Monoclinic LiCuIn2Te3Se from first principles

This crystal was derived from AgCuIn2Te4 (I-42m) by replacing Ag by Li, then replacing 25% of the Te by Se in an ordered pattern.

We optimised the atoms and lattice with plane-wave HSE06 in our DFT code, keeping the symmetry. We then ran G0W0@HSE06 (VASP) on the result. For comparison we relaxed it with r2SCAN (our DFT code).

Computing times, on virtual CPUs of a shared AMD EPYC server
Method | k-points | One run
HSE06 (our DFT code) | 4×4×4 | 1.9 min on 2 CPUs
r2SCAN (our DFT code) | 6×6×6 | 3.5 min on 1 CPU
SCAN (VASP) | 6×6×6 | not given
G0W0@HSE06 (VASP) | 2×2×2 | not given
evGW@r2SCAN (VASP) | 2×2×2 | not given
One run is the wall time to compute the 8-atom cell from scratch, at fixed geometry with those k-points, plus any analysis of its bands, orbitals and charges, which differs between methods. Semilocal runs correct the energies, forces and stresses of HSE06 (our DFT code) for a coarse k-mesh, and a single run's time leaves them out.

The G0W0@HSE06 gap is rough, as its basis and k-mesh aren't fully converged. Spin-orbit coupling is left out of the properties listed below, though the crystal holds Te.

The crystal is monoclinic (Cm). Its primitive cell in POSCAR format:
LiCuIn2Te3Se
1.0
-3.1034 3.1034 6.2014
3.1509 -3.1509 6.2504
3.0581 3.1056 -6.2259
Cu Li In Se Te
1 1 2 1 3
Direct
0.4829 0.5088 0
0.0121 0.9708 0
0.2457 0.748 0.4852
0.7605 0.2628 0.5148
0.1395 0.6214 0
0.3686 0.3753 0.511
0.6329 0.1485 0
0.8576 0.8643 0.489

At 0 K, HSE06 finds no imaginary vibration at the zone centre. Its HSE06 energy of mixing from LiCuIn2Te4 and LiCuIn2Se4 in the I-42m structure is +7 meV/atom.

Property | HSE06 | G0W0@HSE06 | r2SCAN
Band gap (eV) | 1.12 | 1.24 | 0.58
Formation energy (eV/atom) | −0.637 | n/a | −0.618
Volume per atom (Å³) | 30.00 | n/a | 29.94
Harmonic-mean hole mass (m_e) | n/a | n/a | 0.29

In HSE06 the gap is direct. evGW@r2SCAN tends to overestimate gaps. The self-consistent evGW@r2SCAN in the program VASP gives a band gap of 1.00 eV. PBEsol in our DFT code disagrees on the band gap, giving 0.23 eV.